Crystal record: PdPt3Sn4 (Pm)

PdPt3Sn4 was derived from PdSn (Pnma) by replacing 75% of the Pd by Pt in an ordered pattern.

Structure relaxed by r2SCAN in our DFT code. Relaxed separately: PBEsol (our DFT code).

Computing times, on virtual CPUs of a shared Intel Xeon server
Method | k-points | One run
r2SCAN (our DFT code) | 6×9×6 | 5.2 min on 1 CPU
PBEsol (our DFT code) | 6×9×6 | 3.7 min on 1 CPU
revTPSS (VASP) | 6×9×6 | not given
rMS-RPBEl (VASP) | 6×9×6 | not given
One run is the wall time to compute the 8-atom cell from scratch, at fixed geometry with those k-points, plus any analysis of its bands, orbitals and charges, which differs between methods.

The density of states is a broadened average over interpolated bands, and can be 20% or more from the value at the Fermi level itself.

The crystal is monoclinic (Pm). Its primitive cell in fractional coordinates:
a, b, c = 6.123, 3.97, 6.446 Å; α, β, γ = 90°, 89.99°, 90°
Pd 0.5079 0.25 0.6939
Pt 0.4925 0.75 0.3083
Pt 0.9917 0.75 0.1947
Pt 0.0076 0.25 0.8027
Sn 0.6942 0.25 0.0926
Sn 0.3042 0.75 0.9079
Sn 0.8075 0.75 0.5924
Sn 0.1943 0.25 0.4074

At 0 K, r2SCAN finds no imaginary vibration at the zone centre. Its r2SCAN energy of mixing from PdSn and PtSn in the Pnma structure is −9 meV/atom.

Property | r2SCAN | PBEsol
Formation energy (eV/atom) | −0.536 | −0.556
Volume per atom (Å³) | 19.59 | 19.16
Density of states within 0.4 eV of E_F (states/eV per atom) | 0.26 | 0.27

It has no band gap in r2SCAN. The machine-learned potential MACE-MPA-0 has no result, as it relaxes the crystal to another structure.